Relaxed structures from a DFT study of Sn on Mg's site in MgO (Fm-3m)

They can include metastable forms, forms that only their symmetry keeps from distorting, and reference structures, such as a clean host or a free molecule. Many lattices were held, and may come from another functional.

A supercell with the defect (31 Mg, 32 O and 1 Sn atoms, charge +2), relaxed in r2SCAN:
64
Lattice="0 8.3859 0 -8.3859 0 0 0 0 8.3859" pbc="T T T"
O -6.323 0 0
Mg -4.194 0 0
O -2.064 0 0
Sn -0.001 0 0
O -4.194 2.082 0
O -0.001 2.063 0
Mg -6.236 2.151 0
Mg -2.151 2.151 0
O -6.305 4.193 0
Mg -4.193 4.193 0
O -2.082 4.193 0
Mg 0 4.193 0
Mg -6.236 6.236 0
Mg -2.151 6.236 0
O -4.194 6.305 0
O 0 6.323 0
O -4.194 0 2.082
O -0.001 0 2.063
O -6.302 2.084 2.084
Mg -4.194 2.108 2.107
O -2.084 2.084 2.084
Mg -6.279 4.193 2.107
O -4.193 4.193 2.089
Mg -2.107 4.193 2.107
O -0.001 4.193 2.082
O -6.303 6.302 2.084
Mg -4.194 6.279 2.107
O -2.084 6.302 2.084
Mg -6.236 0 2.15
Mg -2.151 0 2.151
Mg -0.001 2.15 2.15
Mg 0 6.236 2.151
O -6.305 0 4.193
Mg -4.194 0.001 4.193
O -2.082 0.001 4.193
Mg 0 0 4.193
Mg -6.279 2.108 4.193
O -4.193 2.09 4.193
Mg -2.107 2.108 4.193
O 0 2.082 4.193
O -6.297 4.193 4.193
Mg -4.193 4.194 4.193
O -2.089 4.193 4.193
Mg 0 4.193 4.193
Mg -6.279 6.279 4.193
O -4.193 6.297 4.193
Mg -2.107 6.279 4.193
O 0 6.305 4.193
Mg -6.236 0.001 6.236
Mg -2.151 0.001 6.236
Mg -0.001 2.15 6.236
Mg 0 6.236 6.236
O -4.194 0.001 6.304
O -0.001 0 6.323
O -6.302 2.084 6.302
Mg -4.193 2.108 6.279
O -2.084 2.084 6.302
Mg -6.279 4.193 6.279
O -4.193 4.193 6.297
Mg -2.107 4.193 6.279
O 0 4.193 6.304
O -6.302 6.302 6.302
Mg -4.193 6.279 6.279
O -2.084 6.303 6.302

A supercell with the defect (107 Mg, 108 O and 1 Sn atoms, charge +2), relaxed in r2SCAN:
216
Lattice="0 12.5789 0 -12.5789 0 0 0 0 12.5789" pbc="T T T"
O -10.516 0 0
Mg -8.338 0 0
O -6.29 0 0
Mg -4.242 0 0
O -2.063 0 0
Sn 0 0 0
O -8.388 2.087 0
Mg -6.29 2.106 0
O -4.192 2.087 0
O 0 2.063 0
Mg -10.422 2.158 0
Mg -2.158 2.158 0
O -10.492 4.192 0
Mg -8.372 4.207 0
O -6.29 4.191 0
Mg -4.207 4.207 0
O -2.087 4.192 0
Mg 0 4.242 0
Mg -10.473 6.29 0
O -8.388 6.29 0
Mg -6.289 6.29 0
O -4.191 6.29 0
Mg -2.106 6.289 0
O 0 6.289 0
Mg 0 8.337 0
O -10.492 8.387 0
Mg -8.372 8.372 0
O -6.29 8.388 0
Mg -4.207 8.372 0
O -2.087 8.387 0
Mg -10.422 10.421 0
Mg -2.158 10.421 0
O -8.388 10.492 0
Mg -6.29 10.473 0
O -4.192 10.492 0
O 0 10.516 0
O -8.388 0 2.087
Mg -6.29 0 2.106
O -4.192 0 2.087
O 0 0 2.063
O -10.497 2.083 2.082
Mg -8.372 2.106 2.106
O -6.29 2.095 2.095
Mg -4.207 2.106 2.106
O -2.083 2.082 2.083
Mg -10.473 4.207 2.106
O -8.39 4.19 2.093
Mg -6.289 4.198 2.101
O -4.189 4.19 2.093
Mg -2.106 4.207 2.106
O 0 4.192 2.087
O -10.485 6.29 2.095
Mg -8.381 6.29 2.101
O -6.29 6.29 2.095
Mg -4.197 6.29 2.101
O -2.095 6.29 2.095
Mg 0 6.29 2.106
Mg -10.474 8.372 2.105
O -8.39 8.39 2.093
Mg -6.29 8.382 2.101
O -4.189 8.39 2.093
Mg -2.106 8.372 2.106
O 0 8.387 2.087
O -10.497 10.496 2.082
Mg -8.372 10.474 2.105
O -6.29 10.485 2.094
Mg -4.207 10.474 2.106
O -2.082 10.497 2.083
Mg -10.422 0 2.158
Mg -2.158 0 2.158
Mg 0 2.158 2.158
Mg 0 10.421 2.158
O -10.492 0 4.192
Mg -8.372 0 4.207
O -6.29 0 4.191
Mg -4.207 0 4.207
O -2.087 0 4.192
Mg 0 0 4.242
Mg -10.474 2.106 4.207
O -8.39 2.093 4.189
Mg -6.29 2.101 4.198
O -4.19 2.093 4.19
Mg -2.106 2.106 4.207
O 0 2.087 4.192
O -10.486 4.19 4.189
Mg -8.382 4.197 4.197
O -6.29 4.192 4.191
Mg -4.197 4.197 4.197
O -2.093 4.19 4.19
Mg 0 4.207 4.207
Mg -10.478 6.29 4.197
O -8.388 6.29 4.191
Mg -6.29 6.29 4.196
O -4.191 6.29 4.191
Mg -2.101 6.29 4.198
O 0 6.29 4.191
O -10.486 8.39 4.189
Mg -8.382 8.382 4.197
O -6.29 8.388 4.191
Mg -4.197 8.382 4.197
O -2.093 8.39 4.189
Mg 0 8.372 4.207
Mg -10.474 10.474 4.207
O -8.39 10.486 4.189
Mg -6.29 10.478 4.197
O -4.19 10.486 4.189
Mg -2.106 10.474 4.207
O 0 10.492 4.192
Mg -10.473 0 6.289
O -8.388 0 6.289
Mg -6.29 0 6.289
O -4.191 0 6.289
Mg -2.106 0 6.289
O 0 0 6.289
O -10.485 2.095 6.289
Mg -8.381 2.101 6.29
O -6.29 2.095 6.29
Mg -4.198 2.101 6.29
O -2.095 2.095 6.289
Mg 0 2.106 6.29
Mg -10.478 4.198 6.29
O -8.388 4.191 6.29
Mg -6.289 4.196 6.29
O -4.191 4.191 6.29
Mg -2.101 4.198 6.29
O 0 4.191 6.29
O -10.484 6.29 6.289
Mg -8.383 6.29 6.289
O -6.29 6.29 6.289
Mg -4.196 6.29 6.289
O -2.095 6.29 6.289
Mg 0 6.29 6.289
Mg -10.478 8.382 6.289
O -8.388 8.388 6.289
Mg -6.29 8.383 6.289
O -4.191 8.388 6.289
Mg -2.101 8.381 6.289
O 0 8.388 6.289
O -10.485 10.485 6.289
Mg -8.382 10.478 6.289
O -6.29 10.484 6.289
Mg -4.198 10.478 6.289
O -2.095 10.485 6.289
Mg 0 10.473 6.289
Mg 0 0 8.337
O -10.492 0 8.387
Mg -8.372 0 8.372
O -6.29 0 8.388
Mg -4.207 0 8.372
O -2.087 0 8.387
Mg -10.473 2.106 8.372
O -8.39 2.093 8.39
Mg -6.29 2.101 8.382
O -4.19 2.093 8.389
Mg -2.106 2.106 8.372
O 0 2.087 8.387
O -10.486 4.189 8.39
Mg -8.382 4.197 8.382
O -6.29 4.191 8.388
Mg -4.197 4.197 8.382
O -2.093 4.189 8.389
Mg 0 4.207 8.372
Mg -10.478 6.29 8.381
O -8.388 6.29 8.388
Mg -6.29 6.29 8.383
O -4.191 6.29 8.388
Mg -2.101 6.289 8.381
O 0 6.289 8.388
O -10.486 8.39 8.389
Mg -8.382 8.382 8.382
O -6.29 8.388 8.387
Mg -4.197 8.382 8.382
O -2.093 8.39 8.389
Mg 0 8.372 8.372
Mg -10.474 10.473 8.372
O -8.39 10.486 8.389
Mg -6.29 10.478 8.381
O -4.189 10.486 8.389
Mg -2.106 10.473 8.372
O 0 10.492 8.387
Mg -10.422 0 10.421
Mg -2.158 0 10.421
Mg 0 2.158 10.421
Mg 0 10.421 10.421
O -8.388 0 10.492
Mg -6.29 0 10.473
O -4.192 0 10.492
O 0 0 10.516
O -10.497 2.083 10.496
Mg -8.372 2.106 10.474
O -6.29 2.095 10.484
Mg -4.207 2.106 10.473
O -2.083 2.082 10.496
Mg -10.473 4.207 10.473
O -8.39 4.189 10.486
Mg -6.289 4.197 10.478
O -4.19 4.189 10.486
Mg -2.106 4.207 10.473
O 0 4.192 10.492
O -10.485 6.289 10.484
Mg -8.381 6.29 10.478
O -6.29 6.29 10.484
Mg -4.198 6.289 10.478
O -2.095 6.289 10.484
Mg 0 6.289 10.473
Mg -10.474 8.372 10.473
O -8.39 8.39 10.486
Mg -6.29 8.381 10.478
O -4.189 8.39 10.486
Mg -2.106 8.372 10.473
O 0 8.387 10.492
O -10.497 10.496 10.496
Mg -8.372 10.473 10.473
O -6.29 10.484 10.484
Mg -4.207 10.473 10.473
O -2.083 10.497 10.496

A supercell with the defect (31 Mg, 32 O and 1 Sn atoms, charge +2), relaxed in HSE06 with r2SCAN's correction to the forces for the k-mesh:
64
Lattice="0 8.3936 0 -8.3936 0 0 0 0 8.3936" pbc="T T T"
O -6.337 0 0
Mg -4.197 0 0
O -2.057 0 0
Sn -0.001 0 0
O -4.197 2.083 0
O -0.001 2.057 0
Mg -6.242 2.153 0
Mg -2.153 2.153 0
O -6.311 4.197 0
Mg -4.197 4.197 0
O -2.083 4.197 0
Mg -0.001 4.197 0
Mg -6.242 6.241 0
Mg -2.153 6.241 0
O -4.197 6.311 0
O 0 6.337 0
O -4.197 0.001 2.083
O 0 0 2.057
O -6.308 2.087 2.086
Mg -4.197 2.11 2.109
O -2.087 2.087 2.086
Mg -6.285 4.197 2.109
O -4.197 4.197 2.091
Mg -2.11 4.197 2.109
O 0 4.197 2.083
O -6.308 6.308 2.086
Mg -4.197 6.285 2.109
O -2.087 6.308 2.086
Mg -6.242 0 2.153
Mg -2.153 0 2.153
Mg 0 2.153 2.153
Mg 0 6.241 2.153
O -6.311 0 4.197
Mg -4.197 0.001 4.197
O -2.083 0.001 4.197
Mg -0.001 0 4.197
Mg -6.285 2.11 4.197
O -4.197 2.091 4.197
Mg -2.11 2.11 4.197
O -0.001 2.083 4.197
O -6.303 4.197 4.197
Mg -4.197 4.197 4.197
O -2.091 4.197 4.197
Mg -0.001 4.197 4.197
Mg -6.285 6.285 4.197
O -4.197 6.303 4.197
Mg -2.11 6.285 4.197
O -0.001 6.311 4.197
Mg -6.242 0 6.241
Mg -2.153 0 6.241
Mg -0.001 2.153 6.241
Mg -0.001 6.241 6.241
O -4.197 0 6.311
O -0.001 0 6.337
O -6.308 2.087 6.307
Mg -4.197 2.11 6.284
O -2.087 2.087 6.307
Mg -6.285 4.197 6.284
O -4.197 4.197 6.303
Mg -2.11 4.197 6.284
O -0.001 4.197 6.311
O -6.308 6.308 6.307
Mg -4.197 6.285 6.284
O -2.087 6.308 6.307

A supercell with the defect (31 Mg, 32 O and 1 Sn atoms, charge +2), relaxed in PBEsol with r2SCAN's correction to the forces for the k-mesh:
64
Lattice="0 8.4158 0 -8.4158 0 0 0 0 8.4158" pbc="T T T"
O -6.346 0.001 0
Mg -4.208 0 0
O -2.07 0 0
Sn -0.001 0 0
O -4.208 2.089 0
O 0 2.07 0
Mg -6.259 2.158 0
Mg -2.158 2.157 0
O -6.328 4.208 0
Mg -4.208 4.208 0
O -2.089 4.208 0
Mg 0 4.208 0
Mg -6.259 6.259 0
O -4.208 6.328 0
Mg -2.158 6.259 0
O -0.001 6.346 0
O -4.208 0 2.088
O -0.001 0 2.07
O -6.325 2.092 2.091
Mg -4.208 2.115 2.114
O -2.092 2.092 2.091
Mg -6.302 4.208 2.114
O -4.208 4.208 2.096
Mg -2.115 4.208 2.114
O -0.001 4.208 2.088
O -6.325 6.325 2.091
Mg -4.208 6.302 2.114
O -2.092 6.325 2.092
Mg -6.259 0 2.157
Mg -2.158 0 2.157
Mg -0.001 2.158 2.157
Mg -0.001 6.259 2.158
O -6.328 0.001 4.208
Mg -4.208 0 4.208
O -2.089 0 4.208
Mg -0.001 0 4.208
Mg -6.302 2.115 4.208
O -4.208 2.097 4.208
Mg -2.115 2.115 4.208
O 0 2.089 4.208
O -6.32 4.208 4.208
Mg -4.208 4.208 4.208
O -2.097 4.208 4.208
Mg -0.001 4.208 4.208
Mg -6.302 6.302 4.208
O -4.208 6.32 4.208
Mg -2.115 6.302 4.208
O -0.001 6.328 4.208
Mg -6.259 0.001 6.259
O -4.208 0.001 6.328
Mg -2.158 0 6.259
O 0 0.001 6.346
O -6.325 2.092 6.324
Mg -4.208 2.115 6.301
O -2.092 2.092 6.324
Mg 0 2.158 6.259
Mg -6.302 4.208 6.301
O -4.208 4.208 6.319
Mg -2.115 4.208 6.301
O -0.001 4.208 6.328
O -6.325 6.325 6.324
Mg -4.208 6.302 6.301
O -2.092 6.325 6.324
Mg -0.001 6.259 6.259
